Relaxed structures: Cu3AgPb2Te6

A uniaxial stress strained Cu3AgPb2Te6 along [001]. Positive strain is tensile. Indices refer to the conventional cell of the ordered crystal (P1). The atoms and the rest of the lattice relaxed, so that the only stress is the imposed one.

Cu3AgPb2Te6 (P1), relaxed in r2SCAN:
12
Lattice="-1.2019 4.9941 5.6508 3.7663 3.5136 -5.6546 -3.9566 3.5043 -5.6509" pbc="T T T"
Te -2.488 5.381 -7.189
Pb 3.697 3.521 -5.525
Pb -2.711 7.808 -5.477
Te 0.965 4.472 -5.153
Cu 1.148 6.622 -3.761
Te -2.661 3.103 -2.973
Te -1.191 7.31 -2.955
Cu -2.596 5.428 -1.875
Cu -1.248 9.626 -1.834
Te 2.657 6.188 -1.716
Te -1.63 4.99 0.455
Ag -1.328 7.335 1.872

Cu3AgPb2Te6 (P1), relaxed in HSE06:
12
Lattice="-1.1912 5.0497 5.6354 3.7722 3.5584 -5.6358 -3.917 3.5238 -5.6174" pbc="T T T"
Te -2.485 5.425 -7.1
Pb 3.685 3.586 -5.477
Pb -2.665 7.84 -5.454
Te 1.015 4.502 -5.143
Cu 1.202 6.682 -3.742
Te -2.659 3.144 -2.986
Te -1.2 7.403 -3.014
Cu -2.55 5.489 -1.869
Cu -1.216 9.721 -1.862
Te 2.632 6.265 -1.58
Te -1.508 5.026 0.474
Ag -1.3 7.418 1.853

Cu3AgPb2Te6 (P1), -1.5% uniaxial strain along [001], relaxed in r2SCAN:
12
Lattice="-1.2145 5.0182 5.6766 3.7084 3.5262 -5.697 -3.8981 3.5459 -5.6773" pbc="T T T"
Te -2.471 5.426 -7.223
Pb 3.641 3.522 -5.558
Pb -2.676 7.857 -5.517
Te 0.933 4.505 -5.188
Cu 1.121 6.658 -3.802
Te -2.627 3.143 -2.977
Te -1.199 7.37 -2.974
Cu -2.565 5.469 -1.885
Cu -1.256 9.686 -1.859
Te 2.587 6.217 -1.732
Te -1.627 5.025 0.455
Ag -1.328 7.374 1.859

Cu3AgPb2Te6 (P1), -1.5% uniaxial strain along [001], relaxed in PBEsol:
12
Lattice="-1.2104 4.9568 5.6323 3.6644 3.473 -5.6503 -3.8687 3.5065 -5.6331" pbc="T T T"
Pb -0.264 6.97 -11.147
Te -2.447 5.369 -7.194
Pb -2.674 7.766 -5.466
Te 0.895 4.443 -5.141
Cu 1.091 6.568 -3.776
Te -2.583 3.101 -2.938
Te -1.193 7.273 -2.933
Cu -2.556 5.402 -1.871
Cu -1.258 9.561 -1.84
Te 2.551 6.122 -1.744
Te -1.649 4.98 0.455
Ag -1.322 7.281 1.858

Cu3AgPb2Te6 (P1), -1.5% uniaxial strain along [001], relaxed in HSE06:
12
Lattice="-1.2026 5.0683 5.6592 3.7136 3.5681 -5.6765 -3.8596 3.5632 -5.6438" pbc="T T T"
Te -2.461 5.473 -7.135
Pb 3.633 3.589 -5.513
Pb -2.636 7.888 -5.49
Te 0.979 4.524 -5.178
Cu 1.171 6.703 -3.779
Te -2.622 3.185 -2.994
Te -1.203 7.458 -3.034
Cu -2.522 5.53 -1.881
Cu -1.218 9.776 -1.888
Te 2.565 6.289 -1.597
Te -1.521 5.05 0.471
Ag -1.3 7.44 1.843

Cu3AgPb2Te6 (P1), +1.5% uniaxial strain along [001], relaxed in r2SCAN:
12
Lattice="-1.1921 4.9693 5.6271 3.8229 3.4999 -5.6153 -4.0153 3.4642 -5.627" pbc="T T T"
Te -2.507 5.336 -7.158
Pb 3.752 3.518 -5.495
Pb -2.746 7.762 -5.44
Te 0.995 4.438 -5.12
Ag -0.138 2.327 -3.743
Cu 1.172 6.586 -3.724
Te -2.695 3.063 -2.968
Te -1.186 7.25 -2.935
Cu -2.628 5.386 -1.865
Cu -1.244 9.564 -1.81
Te 2.724 6.158 -1.703
Te -1.638 4.957 0.455

Cu3AgPb2Te6 (P1), +1.5% uniaxial strain along [001], relaxed in PBEsol:
12
Lattice="-1.1798 4.9082 5.5784 3.7822 3.4486 -5.5597 -3.9804 3.4162 -5.5748" pbc="T T T"
Te -2.476 5.272 -7.116
Pb 3.717 3.463 -5.44
Pb -2.732 7.664 -5.381
Te 0.96 4.374 -5.064
Ag -0.129 2.289 -3.698
Cu 1.151 6.494 -3.687
Te -2.642 3.014 -2.923
Te -1.172 7.15 -2.889
Cu -2.612 5.315 -1.85
Cu -1.235 9.439 -1.787
Te 2.698 6.065 -1.707
Te -1.65 4.907 0.457

Cu3AgPb2Te6 (P1), +1.5% uniaxial strain along [001], relaxed in HSE06:
12
Lattice="-1.1816 5.0326 5.6112 3.83 3.5511 -5.5966 -3.9741 3.4879 -5.5919" pbc="T T T"
Te -2.511 5.381 -7.068
Pb 3.737 3.584 -5.443
Pb -2.693 7.796 -5.419
Te 1.05 4.483 -5.111
Ag -0.121 2.367 -3.753
Cu 1.231 6.664 -3.707
Te -2.696 3.106 -2.976
Te -1.197 7.354 -2.994
Cu -2.578 5.452 -1.857
Cu -1.216 9.672 -1.838
Te 2.696 6.243 -1.566
Te -1.498 5.004 0.475

Cu3AgPb2Te6 (P1), +3% uniaxial strain along [001], relaxed in r2SCAN (doubtful):
12
Lattice="-1.1833 4.9432 5.6021 3.8792 3.4866 -5.576 -4.0747 3.4251 -5.6034" pbc="T T T"
Te -2.526 5.294 -7.128
Pb 3.807 3.515 -5.465
Pb -2.781 7.717 -5.402
Te 1.023 4.404 -5.088
Ag -0.151 2.312 -3.708
Cu 1.193 6.549 -3.688
Te -2.729 3.024 -2.963
Te -1.18 7.189 -2.913
Cu -2.662 5.344 -1.858
Cu -1.241 9.505 -1.788
Te 2.791 6.128 -1.694
Te -1.649 4.921 0.453

Cu3AgPb2Te6 (P1), +3% uniaxial strain along [001], relaxed in PBEsol:
12
Lattice="-1.1644 4.8831 5.5458 3.8382 3.4406 -5.5124 -4.0391 3.3764 -5.547" pbc="T T T"
Te -2.493 5.235 -7.082
Pb 3.777 3.467 -5.404
Pb -2.766 7.623 -5.336
Te 0.991 4.342 -5.025
Ag -0.139 2.273 -3.662
Cu 1.174 6.46 -3.645
Te -2.672 2.974 -2.915
Te -1.162 7.092 -2.862
Cu -2.645 5.276 -1.845
Cu -1.227 9.385 -1.766
Te 2.767 6.037 -1.695
Te -1.659 4.871 0.454

Cu3AgPb2Te6 (P1), +3% uniaxial strain along [001], relaxed in HSE06:
12
Lattice="-1.1745 5.0145 5.5894 3.8875 3.5416 -5.5598 -4.0318 3.4519 -5.5682" pbc="T T T"
Te -1.275 9.67 -7.12
Te -2.54 5.336 -7.036
Pb 3.788 3.577 -5.411
Pb -2.724 7.75 -5.386
Te 1.086 4.462 -5.08
Ag -0.135 2.365 -3.723
Cu 1.26 6.644 -3.674
Te -2.735 3.07 -2.968
Te -1.196 7.305 -2.976
Cu -2.606 5.415 -1.847
Cu -1.22 9.622 -1.814
Te -1.488 4.982 0.475

Cu3AgPb2Te6 (P1), +3% uniaxial strain along [001], other dimensions held, relaxed in r2SCAN:
12
Lattice="-1.2386 4.9932 5.6518 3.8787 3.5132 -5.6561 -4.0753 3.5043 -5.652" pbc="T T T"
Te -2.539 5.377 -7.202
Pb 3.805 3.536 -5.542
Pb -2.803 7.819 -5.478
Te 1.013 4.461 -5.156
Ag -0.16 2.355 -3.758
Cu 1.164 6.626 -3.75
Te -2.741 3.093 -2.983
Te -1.217 7.293 -2.959
Cu -2.685 5.428 -1.867
Cu -1.295 9.627 -1.825
Te 2.754 6.181 -1.729
Te -1.675 4.985 0.457

Cu3AgPb2Te6 (P1), +3% uniaxial strain along [001], other dimensions held, relaxed in PBEsol:
12
Lattice="-1.2294 4.9331 5.6045 3.8347 3.4612 -5.6036 -4.0426 3.4611 -5.6034" pbc="T T T"
Te -2.513 5.314 -7.171
Pb 3.768 3.48 -5.489
Pb -2.792 7.72 -5.426
Te 0.974 4.399 -5.101
Ag -0.153 2.32 -3.715
Cu 1.137 6.537 -3.714
Te -2.688 3.049 -2.938
Te -1.208 7.199 -2.915
Cu -2.673 5.365 -1.852
Cu -1.294 9.506 -1.805
Te 2.722 6.086 -1.735
Te -1.687 4.937 0.46

Cu3AgPb2Te6 (P1), +3% uniaxial strain along [001], other dimensions held, relaxed in HSE06:
12
Lattice="-1.2242 5.0511 5.6334 3.8813 3.5602 -5.6328 -4.038 3.5245 -5.6178" pbc="T T T"
Te -1.322 9.786 -7.2
Te -2.558 5.42 -7.102
Pb 3.781 3.598 -5.479
Pb -2.756 7.848 -5.45
Te 1.072 4.496 -5.146
Ag -0.142 2.387 -3.767
Cu 1.225 6.696 -3.733
Te -2.746 3.133 -3
Te -1.235 7.395 -3.023
Cu -2.633 5.489 -1.866
Cu -1.273 9.727 -1.852
Te -1.519 5.023 0.47
